Relaxed structures: CoPtNi2Si4

The Co and Ni atoms of CoPtNi2Si4 were arranged in different patterns on the sites that they share. All patterns used one cell of 16 atoms with 6 of these sites, and the atoms and the lattice relaxed.

CoPtNi2Si4 (Fmm2), I4mm order with 100% unlike pairs, relaxed in r2SCAN (our DFT code):
{"group": "Fmm2", "cell": {"a": 5.178, "b": 5.179, "c": 14.319}, "sites": [["Co", "4a", 0, 0, 0.4774], ["Ni", "4a", 0, 0, 0.0156], ["Ni", "4a", 0, 0, 0.2884], ["Pt", "4a", 0, 0, 0.7262], ["Si", "8b", 0.25, 0.25, 0.1118], ["Si", "8b", 0.25, 0.25, 0.3845]]}

CoPtNi2Si4 (started in Fmm2), I4mm order with 100% unlike pairs, relaxed in PBEsol (our DFT code) (doubtful: it relaxed to a cell whose proportions differ from the given one's by over 8%):
{"group": "I4mm", "cell": {"a": 3.67, "c": 14.161}, "sites": [["Co", "2a", 0, 0, 0.4773], ["Ni", "2a", 0, 0, 0.0153], ["Ni", "2a", 0, 0, 0.2858], ["Pt", "2a", 0, 0, 0.7283], ["Si", "4b", 0, 0.5, 0.1128], ["Si", "4b", 0, 0.5, 0.3839]]}

CoPtNi2Si4 (Fmm2), I4mm order with 100% unlike pairs, relaxed in SG4 (VASP):
{"group": "Fmm2", "cell": {"a": 5.194, "b": 5.194, "c": 14.078}, "sites": [["Co", "4a", 0, 0, 0.5218], ["Ni", "4a", 0, 0, 0.716], ["Ni", "4a", 0, 0, 0.9854], ["Pt", "4a", 0, 0, 0.2705], ["Si", "8b", 0.25, 0.25, 0.1164], ["Si", "8b", 0.25, 0.25, 0.3867]]}

CoPtNi2Si4 (Amm2), Amm2 order with 60% unlike pairs, unstable to distortion according to a learned potential, relaxed in PBEsol (our DFT code) (doubtful: it relaxed to a cell whose proportions differ from the given one's by over 8%):
{"group": "Amm2", "cell": {"a": 5.192, "b": 5.191, "c": 14.167}, "sites": [["Co", "2a", 0, 0, 0.4755], ["Co", "2b", 0.5, 0, 0.7919], ["Ni", "2a", 0, 0, 0.0132], ["Ni", "2a", 0, 0, 0.2838], ["Ni", "2b", 0.5, 0, 0.5137], ["Ni", "2b", 0.5, 0, 0.9853], ["Pt", "2a", 0, 0, 0.7268], ["Pt", "2b", 0.5, 0, 0.2268], ["Si", "8f", 0.2493, 0.2493, 0.6128], ["Si", "8f", 0.2505, 0.2496, 0.883]]}

CoPtNi2Si4 (Amm2), Amm2 order with 60% unlike pairs, unstable to distortion according to a learned potential, relaxed in SG4 (VASP):
{"group": "Amm2", "cell": {"a": 5.193, "b": 5.193, "c": 14.094}, "sites": [["Co", "2a", 0, 0, 0.5235], ["Co", "2b", 0.5, 0, 0.21], ["Ni", "2a", 0, 0, 0.7179], ["Ni", "2a", 0, 0, 0.9875], ["Ni", "2b", 0.5, 0, 0.0138], ["Ni", "2b", 0.5, 0, 0.4871], ["Pt", "2a", 0, 0, 0.2721], ["Pt", "2b", 0.5, 0, 0.7723], ["Si", "8f", 0.2492, 0.2491, 0.3867], ["Si", "8f", 0.2505, 0.2496, 0.1173]]}

CoPtNi2Si4 (Amm2), Amm2 order with 50% unlike pairs, unstable to distortion according to a learned potential, relaxed in r2SCAN (our DFT code):
{"group": "Amm2", "cell": {"a": 5.166, "b": 5.181, "c": 14.369}, "sites": [["Co", "2a", 0, 0, 0.524], ["Co", "2a", 0, 0, 0.9841], ["Ni", "2a", 0, 0, 0.7111], ["Ni", "2b", 0.5, 0, 0.018], ["Ni", "2b", 0.5, 0, 0.2092], ["Ni", "2b", 0.5, 0, 0.4857], ["Pt", "2a", 0, 0, 0.2743], ["Pt", "2b", 0.5, 0, 0.7765], ["Si", "8f", 0.2465, 0.25, 0.3894], ["Si", "8f", 0.2485, 0.2483, 0.1149]]}

CoPtNi2Si4 (Amm2), Amm2 order with 50% unlike pairs, unstable to distortion according to a learned potential, relaxed in PBEsol (our DFT code) (doubtful: it relaxed to a cell whose proportions differ from the given one's by over 8%):
{"group": "Amm2", "cell": {"a": 5.172, "b": 5.187, "c": 14.234}, "sites": [["Co", "2a", 0, 0, 0.5242], ["Co", "2a", 0, 0, 0.9841], ["Ni", "2a", 0, 0, 0.7137], ["Ni", "2b", 0.5, 0, 0.0178], ["Ni", "2b", 0.5, 0, 0.212], ["Ni", "2b", 0.5, 0, 0.4858], ["Pt", "2a", 0, 0, 0.2723], ["Pt", "2b", 0.5, 0, 0.7743], ["Si", "8f", 0.2467, 0.2499, 0.3883], ["Si", "8f", 0.2489, 0.2482, 0.1156]]}

CoPtNi2Si4 (Amm2), Amm2 order with 50% unlike pairs, unstable to distortion according to a learned potential, relaxed in SG4 (VASP):
{"group": "Amm2", "cell": {"a": 5.172, "b": 5.187, "c": 14.168}, "sites": [["Co", "2a", 0, 0, 0.5236], ["Co", "2a", 0, 0, 0.9846], ["Ni", "2a", 0, 0, 0.7152], ["Ni", "2b", 0.5, 0, 0.0168], ["Ni", "2b", 0.5, 0, 0.214], ["Ni", "2b", 0.5, 0, 0.4865], ["Pt", "2a", 0, 0, 0.2713], ["Pt", "2b", 0.5, 0, 0.7732], ["Si", "8f", 0.2467, 0.2498, 0.3878], ["Si", "8f", 0.2491, 0.248, 0.1159]]}

CoPtNi2Si4 (I4mm), I4mm order with 20% unlike pairs, relaxed in r2SCAN (our DFT code):
{"group": "I4mm", "cell": {"a": 3.666, "c": 14.291}, "sites": [["Co", "2a", 0, 0, 0.2925], ["Ni", "2a", 0, 0, 0.0111], ["Ni", "2a", 0, 0, 0.4839], ["Pt", "2a", 0, 0, 0.7237], ["Si", "4b", 0, 0.5, 0.1118], ["Si", "4b", 0, 0.5, 0.3826]]}

CoPtNi2Si4 (I4mm), I4mm order with 20% unlike pairs, relaxed in PBEsol (our DFT code) (doubtful: it relaxed to a cell whose proportions differ from the given one's by over 8%):
{"group": "I4mm", "cell": {"a": 3.672, "c": 14.144}, "sites": [["Co", "2a", 0, 0, 0.2898], ["Ni", "2a", 0, 0, 0.0111], ["Ni", "2a", 0, 0, 0.4835], ["Pt", "2a", 0, 0, 0.726], ["Si", "4b", 0, 0.5, 0.113], ["Si", "4b", 0, 0.5, 0.3818]]}

CoPtNi2Si4 (I4mm), I4mm order with 20% unlike pairs, relaxed in SG4 (VASP):
{"group": "I4mm", "cell": {"a": 3.672, "c": 14.079}, "sites": [["Co", "2a", 0, 0, 0.2881], ["Ni", "2a", 0, 0, 0.0103], ["Ni", "2a", 0, 0, 0.4845], ["Pt", "2a", 0, 0, 0.7269], ["Si", "4b", 0, 0.5, 0.1135], ["Si", "4b", 0, 0.5, 0.3816]]}
